Relaxed structures from a DFT study of Pt on Ga's site in GaN (P63mc)

They can include metastable forms and reference structures, such as a clean host or a free molecule. Learned potentials proposed many of the starting structures, and made any amorphous part.

A periodic cell (Ga69N70Pt, charge +3), relaxed in r2SCAN:
140
Lattice="9.5516 5.5146 -5.1844 3.1839 11.0292 5.1844 11.1435 -2.7573 5.1844" pbc="T T T"
N 9.553 7.349 -3.277
N 7.956 4.588 -3.231
N 11.143 4.59 -3.232
Ga 6.35 3.663 -2.585
Ga 9.551 3.663 -2.579
Ga 7.894 6.397 -2.575
Ga 11.208 6.399 -2.581
N 7.963 6.436 -0.655
N 11.136 6.436 -0.658
N 9.55 9.182 -0.658
N 1.601 0.919 -0.638
N 6.367 3.676 -0.641
N 9.551 3.673 -0.639
N 12.738 3.676 -0.642
N 15.919 3.67 -0.646
N 14.325 6.433 -0.64
N 12.739 9.193 -0.636
N 11.142 11.945 -0.641
Ga 6.374 1.842 0
Ga 9.545 1.834 -0.016
Ga 12.74 1.838 -0.016
Ga 3.258 1.881 0.028
Ga 4.796 4.608 0.008
Ga 7.961 4.588 -0.001
Ga 11.142 4.59 -0.006
Ga 14.316 4.602 0.003
Ga 17.429 4.636 0.029
Ga 6.363 7.36 0
Ga 9.551 7.351 0.003
Ga 12.735 7.359 0.003
Ga 15.9 7.368 0.003
Ga 7.955 10.112 -0.006
Ga 11.149 10.107 0.003
Ga 14.334 10.113 0.006
Ga 12.738 12.842 0.003
N 6.368 1.84 1.949
N 7.957 4.599 1.944
N 11.141 4.6 1.942
N 6.368 7.352 1.946
N 9.551 7.354 1.942
N 12.732 7.352 1.948
N 19.098 7.355 1.95
N 7.96 10.108 1.942
N 11.139 10.109 1.948
N 17.512 10.111 1.949
N 15.92 12.869 1.949
N 4.776 -0.916 1.951
N 3.191 1.845 1.953
N 9.545 1.844 1.952
N 12.741 1.844 1.951
N 15.918 1.838 1.951
N 1.598 4.6 1.95
N 4.775 4.596 1.952
N 14.326 4.596 1.95
N 17.504 4.599 1.954
N 15.92 7.352 1.952
N 14.327 10.111 1.959
N 9.548 12.867 1.951
N 12.733 12.869 1.952
Ga 11.143 0.941 2.496
Ga 4.793 0.914 2.6
Ga 7.952 0.924 2.58
Ga 14.331 0.923 2.582
Ga 3.197 3.686 2.612
Ga 6.368 3.681 2.591
Ga 9.549 3.691 2.578
Ga 12.73 3.69 2.579
Ga 15.899 3.671 2.599
Ga 4.779 6.434 2.592
Ga 7.961 6.436 2.586
Ga 11.141 6.437 2.587
Ga 14.323 6.437 2.586
Ga 17.498 6.442 2.606
Ga 20.697 6.507 2.604
Ga 6.377 9.184 2.579
Ga 9.551 9.189 2.587
Ga 12.732 9.191 2.585
Ga 15.92 9.193 2.588
Ga 19.1 9.211 2.593
Ga 7.965 11.938 2.58
Ga 11.142 11.944 2.586
Ga 14.328 11.949 2.588
Ga 17.512 11.949 2.584
Ga 15.935 14.693 2.594
N 9.523 -1.858 4.537
N 7.96 0.919 4.54
N 11.15 0.943 4.531
N 14.331 0.923 4.54
N 6.37 3.677 4.541
N 9.558 3.68 4.534
N 12.729 3.678 4.535
N 15.919 3.677 4.543
N 4.778 6.434 4.542
N 7.963 6.436 4.536
N 11.142 6.432 4.539
N 14.324 6.43 4.541
N 17.509 6.436 4.544
N 3.183 9.189 4.541
N 6.371 9.198 4.536
N 9.547 9.191 4.54
N 12.733 9.189 4.547
N 15.919 9.19 4.549
N 19.104 9.193 4.541
N 7.952 11.943 4.536
N 11.137 11.947 4.541
N 14.328 11.948 4.548
N 17.515 11.949 4.541
N 20.69 11.95 4.538
Pt 11.126 -0.917 5.119
Ga 9.48 1.89 5.208
Ga 12.808 1.887 5.209
Ga 7.95 4.608 5.182
Ga 11.142 4.607 5.185
Ga 14.335 4.602 5.185
Ga 6.372 7.34 5.182
Ga 12.732 7.347 5.164
Ga 15.914 7.35 5.171
Ga 9.551 7.354 5.178
Ga 4.782 10.022 5.212
Ga 7.967 10.105 5.186
Ga 11.135 10.11 5.164
Ga 14.324 10.109 5.152
Ga 17.513 10.113 5.17
Ga 20.694 10.097 5.187
Ga 22.28 12.774 5.214
Ga 19.096 12.863 5.187
N 11.144 4.596 7.134
N 14.328 4.596 7.134
N 12.733 7.344 7.135
N 15.917 7.347 7.139
N 9.55 7.354 7.131
N 11.134 10.115 7.135
N 14.323 10.11 7.146
N 17.515 10.113 7.138
Ga 12.711 9.178 7.678
Ga 15.932 9.182 7.686
Ga 12.737 3.696 7.784
Ga 11.13 6.432 7.764
Ga 14.326 6.426 7.766
Ga 9.543 9.183 7.765

A periodic cell (Ga69N70Pt, charge -1, atomic moments summing to 1.7 μB), relaxed in r2SCAN:
140
Lattice="9.5516 5.5146 -5.1844 3.1839 11.0292 5.1844 11.1435 -2.7573 5.1844" pbc="T T T"
N 7.95 4.593 -3.23
N 11.149 4.597 -3.232
N 9.539 7.361 -2.791
Ga 6.364 3.671 -2.594
Ga 9.551 3.692 -2.595
Ga 7.914 6.411 -2.535
Ga 11.174 6.416 -2.539
N 1.678 0.873 -0.737
N 6.365 3.67 -0.637
N 9.55 3.68 -0.639
N 12.737 3.674 -0.648
N 15.914 3.68 -0.642
N 7.923 6.412 -0.575
N 11.177 6.412 -0.58
N 14.335 6.434 -0.637
N 9.549 9.235 -0.575
N 12.732 9.189 -0.633
N 11.149 11.956 -0.636
Ga 3.161 1.835 -0.009
Ga 6.368 1.836 0.003
Ga 9.551 1.839 -0.011
Ga 12.743 1.839 -0.014
Ga 4.771 4.593 0
Ga 7.954 4.582 0.023
Ga 11.149 4.58 0.018
Ga 14.327 4.592 -0.004
Ga 17.536 4.59 -0.01
Ga 15.93 7.349 -0.002
Ga 6.353 7.355 0.023
Ga 9.55 7.354 -0.042
Ga 12.747 7.352 0.016
Ga 7.947 10.125 0.02
Ga 11.149 10.123 0.018
Ga 14.326 10.109 -0.003
Ga 12.739 12.878 -0.002
N 9.546 1.837 1.932
N 12.745 1.84 1.929
N 14.32 4.595 1.95
N 9.552 7.354 1.94
N 14.328 10.111 1.949
N 17.51 10.116 1.947
N 15.922 12.867 1.948
N 4.779 -0.918 1.95
N 3.188 1.834 1.956
N 6.371 1.84 1.956
N 15.92 1.84 1.95
N 1.59 4.605 1.959
N 4.772 4.594 1.956
N 7.96 4.588 1.972
N 11.142 4.583 1.966
N 17.501 4.591 1.953
N 6.361 7.357 1.972
N 12.741 7.355 1.965
N 15.925 7.35 1.951
N 19.103 7.362 1.954
N 7.948 10.117 1.968
N 11.149 10.117 1.967
N 9.549 12.863 1.951
N 12.736 12.876 1.952
Ga 4.781 0.92 2.592
Ga 7.966 0.915 2.587
Ga 11.147 0.909 2.567
Ga 14.325 0.919 2.586
Ga 3.173 3.672 2.593
Ga 6.365 3.675 2.597
Ga 9.553 3.661 2.603
Ga 12.735 3.666 2.598
Ga 15.912 3.677 2.591
Ga 4.773 6.433 2.597
Ga 7.965 6.437 2.586
Ga 11.138 6.431 2.58
Ga 14.332 6.431 2.589
Ga 17.522 6.427 2.59
Ga 6.355 9.2 2.603
Ga 9.546 9.189 2.581
Ga 12.737 9.193 2.592
Ga 15.922 9.191 2.582
Ga 19.103 9.196 2.584
Ga 7.95 11.955 2.599
Ga 11.144 11.956 2.591
Ga 14.328 11.953 2.583
Ga 17.516 11.953 2.583
Ga 15.921 14.706 2.583
Ga 20.691 6.483 2.652
N 9.477 -1.884 4.458
N 7.961 0.919 4.54
N 14.331 0.92 4.541
N 11.149 1.001 4.464
N 6.367 3.676 4.549
N 12.744 3.678 4.549
N 15.914 3.676 4.547
N 4.776 6.431 4.549
N 7.963 6.434 4.544
N 11.142 6.429 4.535
N 14.33 6.43 4.535
N 17.515 6.429 4.545
N 3.186 9.191 4.539
N 9.548 9.19 4.536
N 12.733 9.188 4.536
N 15.924 9.19 4.53
N 19.103 9.194 4.537
N 20.695 11.941 4.542
N 7.969 11.953 4.549
N 11.144 11.952 4.538
N 14.33 11.951 4.531
N 17.518 11.953 4.53
N 9.547 3.675 4.552
N 6.367 9.184 4.552
Ga 9.571 1.815 5.177
Ga 12.722 1.819 5.179
Ga 7.963 4.596 5.179
Ga 11.145 4.589 5.179
Ga 14.325 4.596 5.186
Ga 12.735 7.347 5.167
Ga 15.919 7.35 5.17
Ga 6.371 7.354 5.18
Ga 9.556 7.355 5.178
Ga 4.767 10.136 5.174
Ga 7.955 10.114 5.179
Ga 11.139 10.112 5.168
Ga 14.327 10.11 5.163
Ga 17.516 10.118 5.168
Ga 20.693 10.112 5.182
Ga 19.11 12.872 5.178
Ga 22.295 12.889 5.175
Pt 11.159 -0.932 5.513
N 11.145 4.599 7.134
N 14.33 4.598 7.139
N 12.737 7.344 7.11
N 15.916 7.345 7.111
N 9.556 7.356 7.131
N 11.137 10.116 7.111
N 14.328 10.11 7.098
N 17.52 10.12 7.11
Ga 12.741 9.194 7.746
Ga 15.917 9.195 7.741
Ga 12.738 3.684 7.777
Ga 11.151 6.44 7.774
Ga 14.327 6.442 7.77
Ga 9.56 9.196 7.775

A periodic cell (Ga69N70Pt, charge -2, atomic moments summing to 0.8 μB), relaxed in r2SCAN:
140
Lattice="9.5516 5.5146 -5.1844 3.1839 11.0292 5.1844 11.1435 -2.7573 5.1844" pbc="T T T"
N 7.933 4.557 -3.213
N 11.167 4.562 -3.211
N 9.548 7.435 -2.74
Ga 6.352 3.66 -2.587
Ga 9.551 3.686 -2.595
Ga 7.942 6.413 -2.595
Ga 11.156 6.416 -2.593
N 6.356 3.666 -0.631
N 9.55 3.678 -0.638
N 12.744 3.67 -0.644
N 15.918 3.683 -0.649
N 7.921 6.408 -0.606
N 11.181 6.408 -0.606
N 14.337 6.433 -0.641
N 12.729 9.187 -0.638
N 9.546 9.253 -0.57
N 11.147 11.954 -0.64
Ga 9.549 7.355 -0.089
Ga 3.139 1.838 -0.019
Ga 6.364 1.833 0.004
Ga 9.553 1.84 -0.008
Ga 12.744 1.839 -0.008
Ga 4.763 4.594 -0.002
Ga 7.95 4.586 0.006
Ga 11.15 4.584 0.005
Ga 14.333 4.59 -0.007
Ga 17.559 4.59 -0.027
Ga 6.361 7.35 0.006
Ga 12.742 7.347 0.001
Ga 15.935 7.348 -0.01
Ga 7.943 10.128 0.02
Ga 11.148 10.124 0.016
Ga 14.323 10.104 -0.009
Ga 12.738 12.872 -0.007
N 4.782 -0.921 1.946
N 3.197 1.835 1.948
N 9.545 1.84 1.928
N 12.745 1.841 1.927
N 15.918 1.839 1.948
N 14.323 4.596 1.945
N 17.498 4.593 1.939
N 9.551 7.355 1.914
N 15.927 7.353 1.944
N 14.328 10.109 1.943
N 17.506 10.123 1.943
N 9.542 12.851 1.95
N 12.737 12.867 1.947
N 15.928 12.857 1.945
N 6.372 1.839 1.955
N 1.6 4.625 1.958
N 4.771 4.595 1.954
N 7.958 4.592 1.96
N 11.143 4.584 1.958
N 6.362 7.358 1.961
N 12.741 7.355 1.955
N 19.093 7.384 1.952
N 7.939 10.115 1.968
N 11.149 10.115 1.966
Ga 4.78 0.919 2.586
Ga 7.972 0.917 2.585
Ga 11.145 0.921 2.619
Ga 14.32 0.923 2.587
Ga 3.167 3.671 2.584
Ga 6.366 3.676 2.59
Ga 9.552 3.663 2.602
Ga 12.735 3.665 2.6
Ga 15.918 3.679 2.584
Ga 4.775 6.433 2.592
Ga 7.968 6.441 2.574
Ga 11.133 6.432 2.566
Ga 14.334 6.432 2.578
Ga 17.529 6.426 2.579
Ga 20.691 6.53 2.644
Ga 6.346 9.199 2.608
Ga 9.542 9.185 2.569
Ga 12.738 9.192 2.587
Ga 15.923 9.192 2.579
Ga 19.1 9.208 2.58
Ga 7.943 11.952 2.601
Ga 11.143 11.955 2.589
Ga 14.33 11.951 2.58
Ga 17.521 11.954 2.583
Ga 15.932 14.695 2.59
N 9.455 -1.914 4.417
N 4.88 11.877 4.42
N 7.965 0.924 4.535
N 14.325 0.928 4.54
N 11.145 1.085 4.479
N 6.364 3.678 4.544
N 9.53 3.705 4.549
N 12.757 3.708 4.547
N 15.915 3.678 4.541
N 4.778 6.425 4.546
N 7.958 6.445 4.534
N 11.14 6.438 4.522
N 14.337 6.441 4.522
N 17.517 6.429 4.537
N 3.185 9.168 4.524
N 9.543 9.193 4.527
N 12.735 9.193 4.53
N 15.926 9.197 4.526
N 19.1 9.197 4.534
N 20.702 11.935 4.543
N 7.965 11.955 4.55
N 11.145 11.955 4.534
N 14.332 11.956 4.525
N 17.523 11.958 4.529
N 6.355 9.18 4.555
Ga 9.585 1.828 5.17
Ga 12.703 1.831 5.173
Ga 7.956 4.609 5.173
Ga 11.143 4.592 5.167
Ga 14.332 4.608 5.179
Ga 12.737 7.348 5.155
Ga 6.367 7.359 5.177
Ga 9.554 7.358 5.17
Ga 15.924 7.353 5.161
Ga 4.737 10.148 5.192
Ga 7.941 10.114 5.172
Ga 11.136 10.114 5.159
Ga 14.329 10.119 5.166
Ga 17.519 10.124 5.167
Ga 20.692 10.113 5.18
Ga 19.123 12.875 5.175
Ga 22.321 12.897 5.188
Pt 11.146 -1.245 5.624
N 11.145 4.606 7.129
N 14.338 4.602 7.131
N 12.742 7.34 7.092
N 15.916 7.345 7.096
N 9.56 7.357 7.126
N 11.137 10.12 7.098
N 14.329 10.123 7.095
N 17.52 10.124 7.105
Ga 12.746 9.194 7.728
Ga 15.912 9.198 7.733
Ga 12.744 3.695 7.77
Ga 11.16 6.445 7.777
Ga 14.33 6.444 7.764
Ga 9.566 9.199 7.77

A periodic cell (Ga69N70Pt, atomic moments summing to 2.5 μB), relaxed in r2SCAN:
140
Lattice="9.5516 5.5146 -5.1844 3.1839 11.0292 5.1844 11.1435 -2.7573 5.1844" pbc="T T T"
N 7.956 4.593 -3.227
N 11.145 4.594 -3.229
N 9.551 7.352 -3.061
Ga 6.364 3.672 -2.588
Ga 9.551 3.679 -2.591
Ga 7.937 6.421 -2.563
Ga 11.165 6.421 -2.562
N 1.717 0.85 -0.693
N 6.369 3.674 -0.635
N 9.549 3.678 -0.639
N 12.73 3.676 -0.642
N 15.898 3.674 -0.638
N 7.951 6.428 -0.614
N 11.154 6.425 -0.613
N 14.328 6.434 -0.633
N 9.55 9.202 -0.613
N 12.733 9.189 -0.632
N 11.144 11.947 -0.633
Ga 3.213 1.844 0.009
Ga 6.379 1.838 0.006
Ga 9.551 1.839 -0.009
Ga 12.741 1.84 -0.011
Ga 4.78 4.598 0.005
Ga 7.958 4.591 0.009
Ga 11.142 4.587 0.008
Ga 14.315 4.595 0.003
Ga 17.484 4.599 0.006
Ga 6.363 7.354 0.009
Ga 9.552 7.353 -0.002
Ga 12.738 7.353 0.011
Ga 15.918 7.355 0.003
Ga 7.952 10.112 0.008
Ga 11.145 10.111 0.012
Ga 14.325 10.108 0.004
Ga 12.737 12.865 0.003
N 9.543 1.843 1.94
N 12.745 1.844 1.939
N 4.775 -0.918 1.954
N 3.187 1.838 1.96
N 6.368 1.84 1.958
N 15.92 1.839 1.955
N 1.593 4.599 1.96
N 4.774 4.595 1.958
N 7.957 4.595 1.959
N 11.142 4.591 1.959
N 14.325 4.597 1.954
N 17.507 4.594 1.957
N 6.366 7.351 1.959
N 9.552 7.353 1.953
N 12.737 7.354 1.961
N 15.921 7.353 1.955
N 19.103 7.354 1.956
N 7.956 10.111 1.959
N 11.145 10.112 1.961
N 14.327 10.11 1.956
N 17.511 10.112 1.953
N 9.551 12.865 1.954
N 12.736 12.869 1.955
N 15.92 12.866 1.953
Ga 4.78 0.918 2.599
Ga 7.961 0.919 2.591
Ga 11.145 0.934 2.56
Ga 14.327 0.919 2.59
Ga 3.182 3.676 2.6
Ga 6.367 3.677 2.598
Ga 9.549 3.676 2.595
Ga 12.736 3.676 2.596
Ga 15.914 3.676 2.596
Ga 4.776 6.433 2.598
Ga 7.961 6.435 2.592
Ga 11.142 6.432 2.592
Ga 14.329 6.433 2.593
Ga 17.513 6.432 2.594
Ga 20.695 6.459 2.623
Ga 6.366 9.189 2.595
Ga 9.55 9.19 2.592
Ga 12.736 9.191 2.596
Ga 15.92 9.192 2.592
Ga 19.103 9.194 2.591
Ga 7.96 11.948 2.596
Ga 14.328 11.948 2.592
Ga 11.144 11.95 2.593
Ga 17.514 11.95 2.589
Ga 15.922 14.704 2.591
N 9.427 -1.911 4.49
N 7.958 0.92 4.546
N 14.332 0.921 4.546
N 11.147 1.062 4.49
N 6.366 3.678 4.55
N 9.544 3.692 4.546
N 12.747 3.694 4.548
N 15.919 3.677 4.55
N 7.963 6.434 4.545
N 11.143 6.433 4.543
N 14.332 6.435 4.542
N 17.512 6.43 4.545
N 3.185 9.188 4.546
N 6.378 9.174 4.547
N 9.552 9.189 4.543
N 12.735 9.19 4.547
N 15.921 9.191 4.544
N 19.102 9.185 4.542
N 7.982 11.947 4.548
N 11.148 11.949 4.542
N 14.33 11.948 4.544
N 17.513 11.948 4.539
N 20.683 11.93 4.546
N 4.777 6.43 4.55
Pt 11.143 -0.919 5.208
Ga 9.536 1.858 5.189
Ga 12.755 1.859 5.193
Ga 7.955 4.603 5.186
Ga 11.144 4.597 5.185
Ga 14.334 4.605 5.19
Ga 6.372 7.344 5.185
Ga 12.736 7.347 5.175
Ga 9.554 7.354 5.184
Ga 15.92 7.351 5.175
Ga 4.785 10.086 5.189
Ga 7.962 10.109 5.185
Ga 11.14 10.112 5.175
Ga 14.327 10.109 5.177
Ga 17.516 10.113 5.174
Ga 20.689 10.1 5.188
Ga 22.277 12.841 5.19
Ga 19.101 12.866 5.186
N 11.144 4.594 7.138
N 14.329 4.595 7.143
N 12.735 7.342 7.125
N 15.919 7.343 7.125
N 9.554 7.354 7.137
N 11.133 10.116 7.124
N 14.328 10.11 7.137
N 17.521 10.115 7.124
Ga 12.722 9.184 7.743
Ga 15.933 9.185 7.745
Ga 12.736 3.681 7.783
Ga 11.143 6.432 7.779
Ga 14.327 6.435 7.776
Ga 9.55 9.192 7.779

A periodic cell (Ga69N70Pt, charge +2, atomic moments summing to 0.8 μB), relaxed in r2SCAN:
140
Lattice="9.5516 5.5146 -5.1844 3.1839 11.0292 5.1844 11.1435 -2.7573 5.1844" pbc="T T T"
N 9.56 7.38 -3.263
N 7.963 4.594 -3.233
N 11.145 4.585 -3.229
Ga 6.359 3.669 -2.587
Ga 9.552 3.665 -2.582
Ga 7.92 6.414 -2.591
Ga 11.19 6.405 -2.594
N 1.647 0.824 -0.655
N 7.965 6.436 -0.66
N 11.135 6.435 -0.66
N 9.549 9.186 -0.653
N 6.365 3.675 -0.641
N 9.552 3.674 -0.639
N 12.74 3.676 -0.637
N 15.928 3.673 -0.64
N 14.324 6.432 -0.639
N 12.735 9.189 -0.638
N 11.141 11.944 -0.637
Ga 6.375 1.839 0.002
Ga 9.547 1.836 -0.009
Ga 12.739 1.839 -0.007
Ga 3.235 1.85 0.017
Ga 4.783 4.596 0.005
Ga 7.959 4.592 -0.005
Ga 11.143 4.592 -0.005
Ga 14.323 4.599 0.003
Ga 17.47 4.627 0.017
Ga 6.365 7.353 -0.004
Ga 9.55 7.353 0
Ga 12.732 7.355 0.001
Ga 15.903 7.362 0.004
Ga 7.954 10.112 -0.002
Ga 11.145 10.106 0.003
Ga 14.329 10.108 0.005
Ga 12.738 12.841 0.005
N 7.955 4.598 1.943
N 11.142 4.6 1.945
N 6.368 7.346 1.943
N 9.551 7.352 1.943
N 12.732 7.352 1.95
N 7.96 10.107 1.947
N 4.777 -0.92 1.954
N 3.189 1.839 1.95
N 6.368 1.838 1.952
N 9.544 1.847 1.953
N 12.739 1.844 1.957
N 15.917 1.836 1.956
N 1.596 4.606 1.956
N 4.772 4.591 1.952
N 14.329 4.595 1.952
N 17.51 4.599 1.95
N 15.918 7.354 1.954
N 19.09 7.368 1.96
N 11.141 10.108 1.951
N 14.327 10.11 1.958
N 17.508 10.115 1.954
N 9.552 12.868 1.955
N 12.735 12.866 1.956
N 15.92 12.866 1.954
Ga 11.139 0.95 2.536
Ga 4.788 0.914 2.598
Ga 7.955 0.924 2.587
Ga 14.327 0.919 2.588
Ga 3.189 3.68 2.605
Ga 6.367 3.678 2.592
Ga 9.546 3.692 2.584
Ga 12.733 3.689 2.585
Ga 15.908 3.672 2.596
Ga 4.778 6.429 2.592
Ga 7.96 6.434 2.587
Ga 11.141 6.437 2.59
Ga 14.324 6.435 2.587
Ga 17.501 6.44 2.602
Ga 20.689 6.502 2.6
Ga 6.377 9.178 2.584
Ga 9.552 9.188 2.59
Ga 12.735 9.19 2.59
Ga 15.918 9.194 2.593
Ga 19.097 9.213 2.6
Ga 7.967 11.94 2.586
Ga 11.143 11.944 2.591
Ga 14.329 11.947 2.593
Ga 17.512 11.951 2.592
Ga 15.932 14.695 2.597
N 9.535 -1.87 4.531
N 7.958 0.924 4.544
N 14.316 0.912 4.546
N 6.368 3.675 4.544
N 9.545 3.702 4.538
N 12.732 3.687 4.54
N 15.918 3.671 4.543
N 4.778 6.427 4.544
N 7.965 6.436 4.539
N 11.145 6.437 4.543
N 14.327 6.43 4.541
N 17.511 6.432 4.544
N 3.189 9.172 4.542
N 6.385 9.171 4.538
N 9.555 9.19 4.544
N 19.105 9.195 4.549
N 7.962 11.939 4.541
N 11.142 11.946 4.545
N 17.516 11.951 4.548
N 20.697 11.952 4.544
N 11.105 1.028 4.553
N 12.738 9.19 4.552
N 15.92 9.191 4.554
N 14.329 11.947 4.553
Pt 11.167 -0.888 5.106
Ga 9.48 1.906 5.214
Ga 12.784 1.887 5.21
Ga 7.947 4.611 5.185
Ga 11.139 4.609 5.186
Ga 14.335 4.601 5.186
Ga 6.375 7.334 5.184
Ga 12.736 7.347 5.171
Ga 15.917 7.347 5.173
Ga 9.553 7.354 5.182
Ga 4.794 10.014 5.206
Ga 7.967 10.099 5.186
Ga 11.141 10.11 5.174
Ga 14.327 10.111 5.172
Ga 17.514 10.114 5.178
Ga 20.696 10.102 5.19
Ga 22.298 12.798 5.202
Ga 19.102 12.865 5.191
N 11.143 4.598 7.138
N 14.329 4.593 7.136
N 12.737 7.344 7.136
N 15.92 7.335 7.13
N 9.553 7.354 7.137
N 11.142 10.113 7.14
N 17.515 10.109 7.142
N 14.334 10.115 7.165
Ga 12.725 9.178 7.704
Ga 15.941 9.164 7.714
Ga 12.737 3.693 7.786
Ga 11.137 6.433 7.773
Ga 14.33 6.423 7.77
Ga 9.548 9.187 7.773

A periodic cell (Ga69N70Pt, charge -2, atomic moments summing to 0.8 μB), relaxed in r2SCAN:
140
Lattice="9.5516 5.5146 -5.1844 3.1839 11.0292 5.1844 11.1435 -2.7573 5.1844" pbc="T T T"
N 11.169 4.55 -3.19
N 7.95 4.581 -3.208
N 9.438 7.391 -2.957
Ga 6.367 3.666 -2.587
Ga 9.555 3.68 -2.586
Ga 11.091 6.432 -2.64
Ga 7.902 6.416 -2.544
N 6.371 3.67 -0.63
N 9.553 3.674 -0.629
N 12.743 3.673 -0.636
N 15.917 3.686 -0.641
N 7.928 6.412 -0.578
N 11.153 6.424 -0.635
N 14.33 6.432 -0.635
N 9.546 9.218 -0.601
N 12.73 9.186 -0.639
N 11.148 11.943 -0.639
Ga 6.396 1.834 0.011
Ga 9.568 1.838 0.003
Ga 12.75 1.839 -0.007
Ga 3.209 1.854 -0.021
Ga 4.778 4.601 0
Ga 7.959 4.582 0.022
Ga 11.149 4.597 -0.005
Ga 14.329 4.591 0
Ga 17.539 4.601 0.007
Ga 12.728 7.344 -0.01
Ga 6.361 7.359 0.023
Ga 9.548 7.351 -0.036
Ga 15.925 7.352 -0.003
Ga 7.954 10.12 0.012
Ga 11.141 10.111 0.006
Ga 14.321 10.101 -0.005
Ga 12.739 12.865 -0.004
N 9.552 1.838 1.939
N 12.753 1.839 1.929
N 15.931 1.847 1.949
N 9.552 7.356 1.943
N 12.733 7.353 1.947
N 19.085 7.381 1.947
N 14.324 10.108 1.947
N 17.509 10.12 1.947
N 4.789 -0.923 1.953
N 3.191 1.832 1.952
N 6.376 1.836 1.963
N 1.585 4.599 1.959
N 4.773 4.594 1.957
N 7.961 4.591 1.972
N 11.145 4.591 1.955
N 14.319 4.597 1.951
N 17.483 4.599 1.961
N 6.362 7.361 1.973
N 15.917 7.354 1.951
N 7.947 10.115 1.966
N 11.145 10.11 1.96
N 9.559 12.859 1.951
N 12.738 12.863 1.951
N 15.93 12.854 1.952
Ga 4.774 0.915 2.592
Ga 7.975 0.918 2.6
Ga 11.156 0.918 2.624
Ga 14.334 0.922 2.58
Ga 3.167 3.667 2.583
Ga 6.367 3.674 2.596
Ga 9.558 3.664 2.604
Ga 12.733 3.664 2.6
Ga 15.908 3.681 2.596
Ga 4.775 6.433 2.598
Ga 7.963 6.439 2.589
Ga 11.139 6.432 2.584
Ga 14.323 6.432 2.583
Ga 17.521 6.434 2.584
Ga 20.666 6.464 2.607
Ga 6.348 9.207 2.626
Ga 9.544 9.191 2.589
Ga 12.733 9.188 2.588
Ga 15.922 9.194 2.58
Ga 19.106 9.201 2.577
Ga 11.149 11.948 2.595
Ga 7.956 11.956 2.603
Ga 14.333 11.95 2.584
Ga 17.525 11.957 2.581
Ga 15.936 14.695 2.597
N 5.117 11.794 4.287
N 9.48 -1.877 4.534
N 7.958 0.929 4.549
N 14.346 0.938 4.532
N 11.143 1.074 4.486
N 6.364 3.678 4.548
N 12.757 3.699 4.548
N 7.965 6.439 4.545
N 11.149 6.437 4.54
N 14.327 6.439 4.528
N 17.521 6.43 4.538
N 3.181 9.158 4.529
N 9.555 9.193 4.545
N 12.738 9.189 4.533
N 15.931 9.198 4.53
N 19.116 9.189 4.527
N 11.169 11.945 4.543
N 20.706 11.938 4.549
N 14.341 11.954 4.529
N 17.529 11.966 4.522
N 9.536 3.705 4.55
N 15.92 3.685 4.552
N 4.78 6.42 4.551
N 6.363 9.164 4.569
N 8.019 11.954 4.55
Ga 17.537 10.13 5.142
Ga 9.583 1.83 5.171
Ga 12.71 1.819 5.172
Ga 7.959 4.604 5.178
Ga 11.149 4.589 5.175
Ga 14.328 4.604 5.185
Ga 15.924 7.345 5.151
Ga 6.372 7.353 5.185
Ga 9.559 7.356 5.18
Ga 12.74 7.355 5.183
Ga 7.943 10.113 5.177
Ga 11.149 10.109 5.187
Ga 14.327 10.117 5.168
Ga 20.701 10.11 5.182
Ga 4.726 10.16 5.206
Ga 19.126 12.879 5.177
Ga 22.319 12.89 5.199
Pt 11.473 -1.295 5.389
N 11.15 4.605 7.133
N 14.331 4.593 7.136
N 15.918 7.327 7.078
N 9.567 7.358 7.133
N 12.747 7.36 7.128
N 11.16 10.113 7.133
N 14.339 10.118 7.1
N 17.558 10.14 7.066
Ga 15.956 9.195 7.653
Ga 12.739 3.674 7.772
Ga 11.164 6.444 7.783
Ga 14.335 6.439 7.771
Ga 9.571 9.2 7.778
Ga 12.771 9.206 7.809

A periodic cell (Ga35N36Pt, charge +3), relaxed in HSE06:
72
Lattice="9.5516 0 0 4.7758 8.2719 0 0 0 10.3689" pbc="T T T"
Ga 3.234 1.898 0.046
Ga 6.29 1.893 0.047
Ga 4.775 4.608 0.013
Ga 7.892 4.639 0.038
Ga 11.209 4.627 0.043
Ga 6.362 7.288 0.04
Ga 12.731 7.275 0.046
Ga 9.54 7.357 0.03
N 9.544 1.836 1.883
N 3.178 1.848 1.964
N 6.353 1.847 1.965
N 4.767 4.6 1.956
N 7.946 4.598 1.959
N 11.14 4.596 1.962
N 6.358 7.35 1.96
N 12.726 7.347 1.965
N 9.541 7.356 1.966
Ga 1.647 0.884 2.613
Ga 4.764 0.913 2.62
Ga 7.881 0.881 2.62
Ga 3.186 3.686 2.623
Ga 6.348 3.688 2.622
Ga 9.541 3.753 2.617
Ga 4.768 6.425 2.621
Ga 7.958 6.44 2.619
Ga 11.124 6.438 2.619
N 1.581 0.928 4.54
N 7.954 0.926 4.544
N 9.544 3.679 4.544
N 4.769 0.925 4.558
N 3.18 3.686 4.559
N 6.362 3.686 4.56
N 4.772 6.44 4.559
N 7.955 6.442 4.558
N 11.135 6.441 4.557
Ga 9.544 1.843 5.163
Ga 3.186 1.854 5.18
Ga 6.35 1.855 5.183
Ga 4.77 4.604 5.197
Ga 7.942 4.608 5.186
Ga 11.149 4.606 5.183
Ga 6.36 7.349 5.184
Ga 12.731 7.344 5.182
Ga 9.545 7.36 5.196
N 3.173 1.845 7.144
N 6.351 1.845 7.148
N 9.536 1.837 7.145
N 4.767 4.599 7.149
N 11.136 4.597 7.146
N 12.725 7.348 7.145
N 9.541 7.356 7.149
N 7.947 4.6 7.152
N 6.357 7.355 7.15
Ga 1.593 0.919 7.682
Ga 7.929 0.91 7.674
Ga 9.543 3.691 7.681
Ga 4.761 0.917 7.759
Ga 3.182 3.684 7.769
Ga 6.351 3.684 7.771
Ga 4.767 6.431 7.769
Ga 7.955 6.441 7.767
Ga 11.125 6.437 7.76
N 4.762 0.92 9.731
N 7.944 0.924 9.737
N 1.569 0.954 9.74
N 3.183 3.688 9.732
N 6.367 3.684 9.734
N 9.557 3.657 9.73
N 7.96 6.445 9.73
N 11.127 6.438 9.73
N 4.771 6.45 9.733
Pt 9.517 1.833 10.315
